Computed properties of Ni2AgSb (Fm-3m)

This crystal was derived from Ni2CuSb (Fm-3m) by replacing Cu by Ag.

How was it computed?
We optimised the atoms and lattice with plane-wave r2SCAN in our DFT code, keeping the symmetry. For comparison we relaxed it with the hybrid HSE06 (our DFT code).

Computing times, on virtual CPUs of a shared AMD EPYC server
Method | k-points | One run
r2SCAN (our DFT code) | 11×11×11 | 18 s on 1 CPU
r2SCAN (VASP) | 11×11×11 | not given
SCAN (VASP) | 11×11×11 | not given
HSE06 (our DFT code) | 9×9×9 | 49 s on 4 CPUs
PBEsol+DMFT (w2dynamics) | 18×18×18 | not given
One run is the wall time to compute the 4-atom cell from scratch, at fixed geometry with those k-points, plus any analysis of its bands, orbitals and charges, which differs between methods. DMFT's k-points and times are for primitive cells, which can have fewer atoms, and one run covers its bands and all the iterations of its loop.

The properties listed below are for a state with no moment on Ni. The plasma energy is the unscreened one, from the bands' slopes on the Fermi surface, which was sampled on a fine grid of its own, and not on the k-mesh. It is not the plasmon's energy, which is shifted by transitions between bands. Among metals that have been measured, Drude fits to optical data mostly come within 10% of such values for simple and noble metals. They are up to about 40% lower for transition metals and their compounds, and lower still for strongly correlated ones. The product ρλ of resistivity and mean free path follows from the Fermi surface alone, which was sampled on a fine grid of its own, and not on the k-mesh. It assumes one mean free path λ for all electrons, and gives neither ρ nor λ by itself. The smaller it is, the less resistivity a thin film's or wire's surfaces add. As a guide to real films it is rough: among metals that have been measured, fits to resistivity against thickness match it for some, and are larger for most, at times tenfold. HSE06 tends to make a metal's bands too wide and its moments too large, so a GGA is often nearer to measurement.

Where are the atoms?
{"space_group": "Fm-3m (No. 225)", "abc_angstrom": [6.141, 6.141, 6.141], "angles": [90, 90, 90], "sites": [["Ni", "8c", 0.25, 0.25, 0.25], ["Ag", "4a", 0, 0, 0], ["Sb", "4b", 0, 0, 0.5]]}

What does the calculation predict?
Method | Formation energy (eV/atom) | Volume per atom (Å³) | Drude plasma energy (mean over directions), in eV | Resistivity times mean free path, ρλ (mean over directions), in 10⁻¹⁶ Ω m²
r2SCAN | 0.055 | 14.47 | 6.21 | 8.26
HSE06 | −0.054 | 14.41 | n/a | n/a

It has no band gap in r2SCAN, and the states at the Fermi level are mainly Ni d. It has none in HSE06 either. Dynamical mean-field theory (PBEsol+DMFT in w2dynamics; U = 8.5 eV and J = 0.93 eV on Ni d; a static U of 2 eV on Sb p) describes the paramagnet at 600 K. Such results depend on U and J, and some true Mott insulators stay metals. The paramagnet is a Fermi liquid. It has a mass enhancement of 1.3 and no large unscreened d moment.

What is known of its stability?
At 0 K, r2SCAN finds no imaginary vibration at the zone centre, though PBEsol in our DFT code finds an imaginary vibration in a supercell of 256 atoms, which may only come from too few k-points. In r2SCAN it is unstable against its elements.